Relaxed structures: MoSeTe

In MoSeTe, every Mo atom was replaced by Sn or W. Each began in the structure of MoSeTe, and the atoms and the lattice relaxed within its symmetry.

SnSeTe (R3m), unstable to distortion according to a learned potential, relaxed in PBE+D3(BJ):
{"group": "R3m", "cell": {"a": 4.012, "c": 17.551}, "sites": [["Se", "3a", 0, 0, 0.5648], ["Sn", "3a", 0, 0, 0.3279], ["Te", "3a", 0, 0, 0.7735]]}

WSeTe (R3m), relaxed in PBE+D3(BJ):
{"group": "R3m", "cell": {"a": 3.393, "c": 19.816}, "sites": [["Se", "3a", 0, 0, 0.5802], ["Te", "3a", 0, 0, 0.7573], ["W", "3a", 0, 0, 0.3289]]}

SnSeTe (R3m), held on the lattice of MoSeTe, relaxed in PBE+D3(BJ):
{"group": "R3m", "cell": {"a": 3.393, "c": 19.65}, "sites": [["Se", "3a", 0, 0, 0.5617], ["Sn", "3a", 0, 0, 0.3244], ["Te", "3a", 0, 0, 0.7803]]}
